Tetragonal ScPt3Al2 from first principles

This crystal was modelled from ScIr3Al2 (P4/mmm) by replacing Ir by Pt.

r2SCAN: meta-GGA DFT (our DFT code), gave the structure
PBEsol: plane-wave DFT (our DFT code), relaxed for itself

Computing times, on virtual CPUs of a shared AMD EPYC server
Method | k-points | One run
r2SCAN (our DFT code) | 13×13×4 | 45 s on 1 CPU
PBEsol (our DFT code) | 13×13×4 | 30 s on 1 CPU
rSCAN (GPAW) | 13×13×4 | not given
OFR2 (VASP) | 13×13×4 | not given
HSE06 (our DFT code) | 11×11×3 | 32 s on 4 CPUs
HISS (our DFT code) | 11×11×3 | 35 s on 4 CPUs
RPA@r2SCAN (VASP) | n/a | not given
One run is the wall time to compute the 6-atom cell from scratch, at fixed geometry with those k-points, plus any analysis of its bands, orbitals and charges, which differs between methods. The RPA's time for a cell covers about twenty starts of its program, on the primitive cell and several k-meshes, which count as one run.

The plasma energy is the unscreened one, from the bands' slopes on the Fermi surface, which was sampled on a fine grid of its own, and not on the k-mesh. It is not the plasmon's energy, which is shifted by transitions between bands. Among metals that have been measured, Drude fits to optical data mostly come within 10% of such values for simple and noble metals. They are up to about 40% lower for transition metals and their compounds, and lower still for strongly correlated ones. The mean over directions is a root mean square. Spin-orbit coupling can matter with Pt: in tests on metals with 5d elements, it lowered the plasma energy by 5% typically and 17% at most. The product ρλ of resistivity and mean free path follows from the Fermi surface alone, which was sampled on a fine grid of its own, and not on the k-mesh. It assumes one mean free path λ for all electrons, and gives neither ρ nor λ by itself. The smaller it is, the less resistivity a thin film's or wire's surfaces add. As a guide to real films it is rough: among metals that have been measured, fits to resistivity against thickness match it for some, and are larger for most, at times tenfold. The mean over directions is a harmonic one, and can be far from the value in any one direction: here the values in the basal plane and along c differ by a factor of up to 2.6. Spin-orbit coupling can matter with Pt: in tests on W and Pt, it raised ρλ by 10 to 25%.

Property | r2SCAN | PBEsol
Formation energy (eV/atom) | −1.142 | −1.068
Volume per atom (Å³) | 15.43 | 15.26
Drude plasma energy (mean over directions), in eV | 6.42 | 6.28
Resistivity times mean free path, ρλ (mean over directions), in 10⁻¹⁶ Ω m² | 10.1 | 9.9

It has no band gap in r2SCAN, and the states at the Fermi level are mainly Pt d and Sc d. It has none in HSE06 or HISS either.

At 0 K, PBEsol finds it unstable against strain. The RPA's numerical error is about 5 meV per atom in a crystal with a clear gap and 15 in one without, or at times three times that, so it doesn't resolve smaller differences. In RPA@r2SCAN (VASP), at the r2SCAN geometry, this crystal's formation energy from the elements is −1.090 eV/atom.

The crystal is tetragonal (P4/mmm). Its primitive cell in POSCAR format:
ScPt3Al2
1.0
3.068 0 0
0 3.068 0
0 0 9.8328
Al Sc Pt
2 1 3
Direct
0 0 0.3427
0 0 0.6573
0 0 0
0.5 0.5 0.5
0.5 0.5 0.1967
0.5 0.5 0.8033